Relaxed structures: NbW2S3Te3

In NbW2S3Te3, a fraction x of the Te atoms was replaced by Se. Every composition used one cell of 9 atoms with 3 of these sites, and the atoms and the lattice relaxed.

NbW2S3Te3 (Cm), relaxed in r2SCAN+D3(BJ)-ATM:
{"group": "Cm", "cell": {"a": 13.755, "b": 3.421, "c": 10.515, "beta": 123.38}, "sites": [["Nb", "2a", 0.0049, 0, 0.0145], ["S", "2a", 0.1093, 0, 0.4543], ["S", "2a", 0.3161, 0, 0.4223], ["S", "2a", 0.4642, 0, 0.1433], ["Te", "2a", 0.1919, 0.5, 0.1012], ["Te", "2a", 0.2628, 0.5, 0.8029], ["Te", "2a", 0.4948, 0.5, 0.7411], ["W", "2a", 0.1672, 0.5, 0.3418], ["W", "2a", 0.3139, 0, 0.6472]]}

NbW2S3Te2Se (Cm), relaxed in rVV10:
{"group": "Cm", "cell": {"a": 13.361, "b": 3.427, "c": 10.344, "beta": 121.92}, "sites": [["Nb", "2a", 0.4999, 0.5, 0.0096], ["S", "2a", 0.1049, 0, 0.4627], ["S", "2a", 0.3177, 0, 0.4211], ["S", "2a", 0.4555, 0, 0.1429], ["Se", "2a", 0.2706, 0.5, 0.8019], ["Te", "2a", 0.0032, 0, 0.7378], ["Te", "2a", 0.1936, 0.5, 0.0968], ["W", "2a", 0.1639, 0.5, 0.3428], ["W", "2a", 0.3158, 0, 0.6531]]}

NbW2S3Te2Se (Cm), relaxed in r2SCAN+D3(BJ)-ATM:
{"group": "Cm", "cell": {"a": 13.372, "b": 3.38, "c": 10.272, "beta": 122.42}, "sites": [["Nb", "2a", 0.0005, 0, 0.9905], ["S", "2a", 0.0427, 0.5, 0.8568], ["S", "2a", 0.1838, 0.5, 0.5784], ["S", "2a", 0.3928, 0.5, 0.5376], ["Se", "2a", 0.2275, 0, 0.1994], ["Te", "2a", 0.3093, 0, 0.9031], ["Te", "2a", 0.4988, 0.5, 0.2614], ["W", "2a", 0.1837, 0.5, 0.3467], ["W", "2a", 0.3358, 0, 0.6574]]}

NbW2S3TeSe2 (Cm), relaxed in rVV10:
{"group": "Cm", "cell": {"a": 13.155, "b": 3.386, "c": 10.091, "beta": 120.73}, "sites": [["Nb", "2a", 0.4971, 0.5, 0.9867], ["S", "2a", 0.048, 0.5, 0.8509], ["S", "2a", 0.1809, 0.5, 0.5883], ["S", "2a", 0.392, 0.5, 0.5325], ["Se", "2a", 0.2264, 0, 0.1932], ["Se", "2a", 0.3224, 0, 0.9073], ["Te", "2a", 0.4912, 0.5, 0.2631], ["W", "2a", 0.1804, 0.5, 0.3478], ["W", "2a", 0.3363, 0, 0.6615]]}

NbW2S3Se3 (Cm), relaxed in r2SCAN+D3(BJ):
{"group": "Cm", "cell": {"a": 12.69, "b": 3.295, "c": 9.868, "beta": 120.89}, "sites": [["Nb", "2a", 0.4982, 0.5, 0.9928], ["S", "2a", 0.0493, 0.5, 0.8532], ["S", "2a", 0.1725, 0.5, 0.5832], ["S", "2a", 0.3918, 0.5, 0.5329], ["Se", "2a", 0.0015, 0, 0.258], ["Se", "2a", 0.233, 0, 0.1966], ["Se", "2a", 0.3196, 0, 0.9096], ["W", "2a", 0.1759, 0.5, 0.3433], ["W", "2a", 0.333, 0, 0.6618]]}

NbW2S3Se3 (Cm), relaxed in rVV10:
{"group": "Cm", "cell": {"a": 12.805, "b": 3.344, "c": 9.992, "beta": 120.71}, "sites": [["Nb", "2a", 0.0019, 0, 0.0074], ["S", "2a", 0.1071, 0, 0.4671], ["S", "2a", 0.3282, 0, 0.4167], ["S", "2a", 0.45, 0, 0.1466], ["Se", "2a", 0.1818, 0.5, 0.0901], ["Se", "2a", 0.2658, 0.5, 0.8041], ["Se", "2a", 0.4997, 0.5, 0.7419], ["W", "2a", 0.1669, 0.5, 0.3383], ["W", "2a", 0.3238, 0, 0.6565]]}
